Ti4C3As (P63/mmc)

The starting structure is a calculated one from the Open Quantum Materials Database.

How was it computed?
r2SCAN: meta-GGA DFT (VASP), gave the structure
PBEsol: plane-wave DFT (VASP), relaxed for itself
PET-OMat-S: machine-learned potential, relaxed for itself
HLE17: meta-GGA DFT (VASP), at the r2SCAN geometry

Computing times, on virtual CPUs of a shared AMD EPYC server
Method | k-points | One run
r2SCAN (VASP) | 12×12×2 | not given
r2SCAN (GPAW) | 12×12×2 | 7.1 min on 8 CPUs
PBEsol (VASP) | 12×12×2 | not given
r2SCAN+rVV10 (VASP) | 12×12×2 | not given
HLE17 (VASP) | 12×12×2 | not given
HSE06 (VASP) | 12×12×2 | not given
PET-OMat-S | n/a | under 1 s on 1 CPU
One run is the wall time to compute the 16-atom cell from scratch, at fixed geometry with those k-points, plus any analysis of its bands, orbitals and charges, which differs between methods. HSE06 (VASP) takes its exact exchange from every second k-point along each axis.

The formation energy's elemental references include diamond-cubic C. HLE17 is the meta-GGA TPSS with its exchange raised by a quarter and its correlation halved, for band gaps. The density of states is a broadened average over interpolated bands, and can be 20% or more from the value at the Fermi level itself. The k-mesh alone can make changes of about 3% in the density of states, so its trend here is hardly resolved.

What does the calculation predict?
Property | r2SCAN | PBEsol | PET-OMat-S | HLE17
Formation energy (eV/atom) | −1.053 | −0.960 | −0.918 | n/a
Bulk modulus (GPa) | n/a | 213 | 198 | n/a
Density of states within 0.4 eV of E_F (states/eV per atom) | 0.34 | 0.36 | n/a | 0.39
Shear modulus (GPa) | n/a | 119 | 122 | n/a

What is known of its stability?
At 0 K, PBEsol finds no imaginary vibration at the zone centre.

Where are the atoms?
The crystal is hexagonal (P63/mmc). Its primitive cell in extended XYZ format, in Å:
16
Lattice="3.141 0 0 -1.5705 2.7202 0 0 0 21.9147" pbc="T T T"
C 0 0 0
C 0 0 10.957
C 0 1.813 13.472
C 1.57 0.907 8.443
C 1.57 0.907 2.515
C 0 1.813 19.4
Ti 0 0 3.585
Ti 0 0 18.33
Ti 0 0 14.542
Ti 0 0 7.373
Ti 0 1.813 1.197
Ti 1.57 0.907 20.718
Ti 1.57 0.907 12.154
Ti 0 1.813 9.761
As 0 1.813 5.479
As 1.57 0.907 16.436